Monoclinic SnGe3S4 from first principles

SnGe3S4 was built from SnGe3Te4 (C2/m; itself made from GeTe by substitution) by replacing Te by S.

Method
r2SCAN: meta-GGA DFT (VASP), gave the structure
PBEsol: plane-wave DFT (GPAW), relaxed for itself
PET-MAD-S 1.6: machine-learned potential, relaxed for itself

Computing times, on virtual CPUs of a shared server
Method | k-points | One run
r2SCAN (VASP) | 6×6×3 | not given
r2SCAN (GPAW) | 6×6×3 | 5.2 min on 2 CPUs
PBEsol (GPAW) | 6×6×3 | 2.1 min on 2 CPUs
PET-MAD-S 1.6 | n/a | under 1 s on 1 CPU
One run is the wall time to compute the 8-atom cell from scratch, at fixed geometry with those k-points, plus any analysis of its bands, orbitals and charges, which differs between methods.

A machine-learned potential finds that this structure, once disturbed, distorts and gains at least 13 meV per atom. The formation energy's elemental references include the S8 molecule.

Structure
Monoclinic, C2/m (No. 12), with a = 12.870 Å, b = 3.885 Å, c = 6.882 Å, β = 100.5°
Ge 2d (0, 1/2, 1/2), 4i (0.2375, 0, 0.730)
Sn 2a (0, 0, 0)
S 4i (0.1268, 0, 0.393), 4i (0.3720, 0, 0.146)

Sn has 6 S at 2.85 to 2.90 Å; Ge has 6 S at 2.49 to 3.07 Å.

Properties
Property | r2SCAN | PBEsol | PET-MAD-S 1.6
Formation energy (eV/atom) | −0.205 | −0.332 | −0.234
Volume per atom (Å³) | 21.15 | 20.14 | 21.48
Bulk modulus (GPa) | n/a | n/a | 45

It has no band gap in r2SCAN. Local-orbital PBEsol in the program SIESTA disagrees on the formation energy, giving −0.459 eV/atom.

Stability
At 0 K, PET-MAD-S 1.6 finds it unstable, with imaginary vibration at the zone centre (down to 102i cm⁻¹).